K6BiSbS8 (Cm)

This crystal was derived from K3SbS4 (Cmc21) by replacing 50% of the Sb by Bi in an ordered pattern.

The geometry is from PBE (GPAW, 550 eV cutoff) under symmetry constraints. Single-point runs followed with the hybrid PBE0 (VASP). Values from the machine-learned potential PET-OMat-S+D3(BJ) follow a separate relaxation.

Computing times, on virtual CPUs of a shared server
Method | k-points | One run
PBE (GPAW) | 3×3×3 | 7.5 min on 2 CPUs
mBJ (VASP) | 3×3×3 | not given
PBE0 (VASP) | 2×2×2 | not given
PET-OMat-S+D3(BJ) | n/a | under 1 s on 1 CPU
One run is the wall time to compute the 16-atom cell from scratch, at fixed geometry with those k-points, plus any analysis of its bands, orbitals and charges, which differs between methods.

Spin-orbit coupling is left out of the properties listed below, though the crystal holds Bi. The formation energy's elemental references include the S8 molecule.

The crystal is monoclinic (Cm). Its primitive cell in POSCAR format:
K6BiSbS8
1.0
0.452 -7.9284 -0.0078
-7.9413 0.0029 0.0078
0.0076 -0.0072 -7.8444
S K Bi Sb
8 6 1 1
Direct
0.5749 0.4251 0.8431
0.4335 0.5665 0.3329
0.9081 0.0919 0.776
0.0851 0.9149 0.2671
0.5957 0.0502 0.155
0.4118 0.958 0.6611
0.9498 0.4043 0.155
0.042 0.5882 0.6611
0.3015 0.6985 0.9793
0.6988 0.3012 0.4819
0.7448 0.814 0.4869
0.2559 0.1883 0.9878
0.186 0.2552 0.4869
0.8117 0.7441 0.9878
0.2432 0.7568 0.4804
0.7573 0.2427 0.9823

Property | Method and value
Band gap (eV) | PBE gives 1.27, PBE0 gives 2.99
Formation energy (eV/atom) | PBE gives −0.846, PET-OMat-S+D3(BJ) gives −0.945
Volume per atom (Å³) | PBE gives 30.87, PET-OMat-S+D3(BJ) gives 28.34
Harmonic-mean electron mass (m_e) | PBE gives 0.860

In PBE the gap is direct; the valence edge is mainly S p; the conduction edge is mainly S p and Bi s. mBJ in the program VASP disagrees on the harmonic-mean electron mass, giving 2.013 m_e.

At 0 K, PET-OMat-S+D3(BJ) finds it unstable against strain. PBE+D3 in the program VASP and local-orbital PBE+D3 in the program SIESTA relax the crystal into a higher symmetry, or very nearly so.